Relaxed structures: NbGeAs

One point defect at a time was put into NbGeAs: Nb-on-Ge antisite; Ge interstitial. The perfect cell has 24 atoms. Its lattice was held, and the atoms relaxed.

A neutral Nb-on-Ge antisite in NbGeAs (P4/nmm), 24-atom cell, relaxed in r2SCAN:
{"group": "I-4m2", "cell": {"a": 7.172, "c": 15.889}, "sites": [["As", "8i", 0, 0.2454, 0.1942], ["As", "8i", 0, 0.2491, 0.692], ["Ge", "2a", 0, 0, 0], ["Ge", "4f", 0, 0.5, 0.5022], ["Ge", "8g", 0.2468, 0.2468, 0], ["Nb", "2b", 0, 0, 0.5], ["Nb", "8i", 0, 0.2472, 0.8682], ["Nb", "8i", 0, 0.256, 0.369]]}

A neutral Nb-on-Ge antisite in NbGeAs (P4/nmm), 24-atom cell, relaxed in PBEsol:
{"group": "I-4m2", "cell": {"a": 7.104, "c": 15.819}, "sites": [["As", "8i", 0, 0.246, 0.695], ["As", "8i", 0, 0.2488, 0.1929], ["Ge", "2b", 0, 0, 0.5], ["Ge", "4f", 0, 0.5, 0.0027], ["Ge", "8g", 0.247, 0.247, 0.5], ["Nb", "2a", 0, 0, 0], ["Nb", "8i", 0, 0.2473, 0.3683], ["Nb", "8i", 0, 0.256, 0.8693]]}

A neutral Nb-on-Ge antisite in NbGeAs (P4/nmm), 24-atom cell, relaxed in r2SCAN+D3(BJ):
{"group": "I-4m2", "cell": {"a": 7.128, "c": 15.812}, "sites": [["As", "8i", 0, 0.2455, 0.6944], ["As", "8i", 0, 0.249, 0.1922], ["Ge", "2b", 0, 0, 0.5], ["Ge", "4f", 0, 0.5, 0.0023], ["Ge", "8g", 0.2465, 0.2465, 0.5], ["Nb", "2a", 0, 0, 0], ["Nb", "8i", 0, 0.2473, 0.3681], ["Nb", "8i", 0, 0.2563, 0.869]]}

A neutral Ge interstitial in NbGeAs (P4/nmm), 24-atom cell, relaxed in r2SCAN:
{"group": "I-4m2", "cell": {"a": 7.172, "c": 15.889}, "sites": [["As", "8i", 0, 0.2494, 0.4448], ["As", "8i", 0, 0.2876, 0.9333], ["Ge", "2a", 0, 0, 0], ["Ge", "2c", 0, 0.5, 0.25], ["Ge", "2d", 0, 0.5, 0.75], ["Ge", "4e", 0, 0, 0.2445], ["Ge", "8h", 0.2475, 0.2525, 0.25], ["Nb", "8i", 0, 0.2313, 0.6239], ["Nb", "8i", 0, 0.261, 0.1214]]}

A neutral Ge interstitial in NbGeAs (P4/nmm), 24-atom cell, relaxed in PBEsol:
{"group": "I-4m2", "cell": {"a": 7.104, "c": 15.819}, "sites": [["As", "8i", 0, 0.2494, 0.4462], ["As", "8i", 0, 0.2915, 0.9328], ["Ge", "2a", 0, 0, 0], ["Ge", "2c", 0, 0.5, 0.25], ["Ge", "2d", 0, 0.5, 0.75], ["Ge", "4e", 0, 0, 0.2428], ["Ge", "8h", 0.2473, 0.2527, 0.25], ["Nb", "8i", 0, 0.2279, 0.6245], ["Nb", "8i", 0, 0.2614, 0.1203]]}

A neutral Ge interstitial in NbGeAs (P4/nmm), 24-atom cell, relaxed in r2SCAN+D3(BJ):
{"group": "I-4m2", "cell": {"a": 7.128, "c": 15.812}, "sites": [["As", "8i", 0, 0.2495, 0.4454], ["As", "8i", 0, 0.2876, 0.933], ["Ge", "2a", 0, 0, 0], ["Ge", "2c", 0, 0.5, 0.25], ["Ge", "2d", 0, 0.5, 0.75], ["Ge", "4e", 0, 0, 0.2442], ["Ge", "8h", 0.2474, 0.2526, 0.25], ["Nb", "8i", 0, 0.2307, 0.6239], ["Nb", "8i", 0, 0.2612, 0.1211]]}
